Hexagonal Re2CSi from first principles

Re2CSi was built from Cr2CSi (P63/mmc) by replacing Cr by Re.

How was it computed?
GPAW relaxed the cell in PBE, with GPAW's PBE PAW data sets, plane waves to 550 eV, Gaussian smearing of 0.1 eV. A copy was also relaxed with the machine-learned potential PET-OMat-S and PBEsol (our DFT code).

Computing times, on virtual CPUs of a shared Intel Xeon (Granite Rapids) server
Method | k-points | One run
PBE (GPAW) | 16×16×3 | not given
PBEsol (our DFT code) | 16×16×3 | 10 s on 1 CPU
r2SCAN (our DFT code) | 16×16×3 | 24 s on 1 CPU
PET-OMat-S | n/a | under 1 s on 1 CPU
One run is the wall time to compute the 8-atom cell from scratch, at fixed geometry with those k-points, plus any analysis of its bands, orbitals and charges, which differs between methods.

A machine-learned potential finds that this structure, once disturbed, distorts and gains at least 87 meV per atom. The density of states is a broadened average over interpolated bands, and can be 20% or more from the value at the Fermi level itself. The formation energy's elemental references include diamond-cubic C.

Where are the atoms?
The crystal is hexagonal (P63/mmc). Its primitive cell in POSCAR format:
Re2CSi
1.0
2.8976 0 0
-1.4488 2.5094 0
0 0 13.3573
C Si Re
2 2 4
Direct
0 0 0
0 0 0.5
0.6667 0.3333 0.25
0.3333 0.6667 0.75
0.6667 0.3333 0.8977
0.3333 0.6667 0.1023
0.3333 0.6667 0.3977
0.6667 0.3333 0.6023

What is known of its stability?
At 0 K, PET-OMat-S finds it unstable, with imaginary vibration at the zone centre (down to 38i cm⁻¹). In PBE it is unstable against its elements.

What does the calculation predict?
Property | Method and value
Formation energy (eV/atom) | PBE gives 0.300, PET-OMat-S gives 0.298, PBEsol gives 0.253
Volume per atom (Å³) | PBE gives 12.14, PET-OMat-S gives 12.18, PBEsol gives 11.84
Density of states at E_F (states/eV per atom) | PBE gives 0.71, PBEsol gives 0.68

It has no band gap in PBE, and the states at the Fermi level are mainly Re d.